Relaxed structures: CaLa4Ag5

One point defect at a time was put into CaLa4Ag5: Ag-on-Ca antisite; Ca-on-La antisite (site 1 of 2). The perfect cell has 40 atoms. Its lattice was held, and the atoms relaxed.

A neutral Ag-on-Ca antisite in CaLa4Ag5 (P4/mmm), 40-atom cell, relaxed in r2SCAN:
{"group": "I4/mmm", "cell": {"a": 7.576, "c": 38.045}, "sites": [["Ag", "2a", 0, 0, 0], ["Ag", "8f", 0.25, 0.25, 0.25], ["Ag", "16m", 0.2357, 0.2357, 0.0436], ["Ag", "16m", 0.2458, 0.2458, 0.3527], ["Ca", "2b", 0, 0, 0.5], ["Ca", "4c", 0, 0.5, 0], ["La", "4e", 0, 0, 0.0951], ["La", "4e", 0, 0, 0.198], ["La", "4e", 0, 0, 0.3009], ["La", "4e", 0, 0, 0.4074], ["La", "8g", 0, 0.5, 0.0978], ["La", "8g", 0, 0.5, 0.1994]]}

A neutral Ag-on-Ca antisite in CaLa4Ag5 (P4/mmm), 40-atom cell, relaxed in PBEsol:
{"group": "I4/mmm", "cell": {"a": 7.434, "c": 37.682}, "sites": [["Ag", "2a", 0, 0, 0], ["Ag", "8f", 0.25, 0.25, 0.25], ["Ag", "16m", 0.2306, 0.2306, 0.0438], ["Ag", "16m", 0.2387, 0.2387, 0.3527], ["Ca", "2b", 0, 0, 0.5], ["Ca", "4c", 0, 0.5, 0], ["La", "4e", 0, 0, 0.0977], ["La", "4e", 0, 0, 0.1971], ["La", "4e", 0, 0, 0.2995], ["La", "4e", 0, 0, 0.4082], ["La", "8g", 0, 0.5, 0.0973], ["La", "8g", 0, 0.5, 0.1989]]}

A neutral Ca-on-La antisite (site 1 of 2) in CaLa4Ag5 (P4/mmm), 40-atom cell, relaxed in r2SCAN:
{"group": "I4mm", "cell": {"a": 7.576, "c": 38.045}, "sites": [["Ag", "8c", 0.248, 0.248, 0.9522], ["Ag", "8c", 0.2485, 0.2485, 0.1479], ["Ag", "8c", 0.249, 0.249, 0.3515], ["Ag", "8c", 0.249, 0.249, 0.5487], ["Ag", "8c", 0.2497, 0.2497, 0.7496], ["Ca", "2a", 0, 0, 0.0016], ["Ca", "2a", 0, 0, 0.0977], ["Ca", "2a", 0, 0, 0.5002], ["Ca", "4b", 0, 0.5, 0.0003], ["La", "2a", 0, 0, 0.1979], ["La", "2a", 0, 0, 0.3001], ["La", "2a", 0, 0, 0.4026], ["La", "2a", 0, 0, 0.598], ["La", "2a", 0, 0, 0.6985], ["La", "2a", 0, 0, 0.8004], ["La", "2a", 0, 0, 0.9023], ["La", "4b", 0, 0.5, 0.0982], ["La", "4b", 0, 0.5, 0.1996], ["La", "4b", 0, 0.5, 0.3003], ["La", "4b", 0, 0.5, 0.402]]}

A neutral Ca-on-La antisite (site 1 of 2) in CaLa4Ag5 (P4/mmm), 40-atom cell, relaxed in PBEsol:
{"group": "I4mm", "cell": {"a": 7.434, "c": 37.682}, "sites": [["Ag", "8c", 0.2479, 0.2479, 0.9521], ["Ag", "8c", 0.2485, 0.2485, 0.1479], ["Ag", "8c", 0.2486, 0.2486, 0.5489], ["Ag", "8c", 0.249, 0.249, 0.2496], ["Ag", "8c", 0.2497, 0.2497, 0.3514], ["Ca", "2a", 0, 0, 0.0016], ["Ca", "2a", 0, 0, 0.0978], ["Ca", "2a", 0, 0, 0.5001], ["Ca", "4b", 0, 0.5, 0.0004], ["La", "2a", 0, 0, 0.1978], ["La", "2a", 0, 0, 0.3005], ["La", "2a", 0, 0, 0.4024], ["La", "2a", 0, 0, 0.5982], ["La", "2a", 0, 0, 0.6989], ["La", "2a", 0, 0, 0.8003], ["La", "2a", 0, 0, 0.9021], ["La", "4b", 0, 0.5, 0.0984], ["La", "4b", 0, 0.5, 0.1995], ["La", "4b", 0, 0.5, 0.3002], ["La", "4b", 0, 0.5, 0.4018]]}
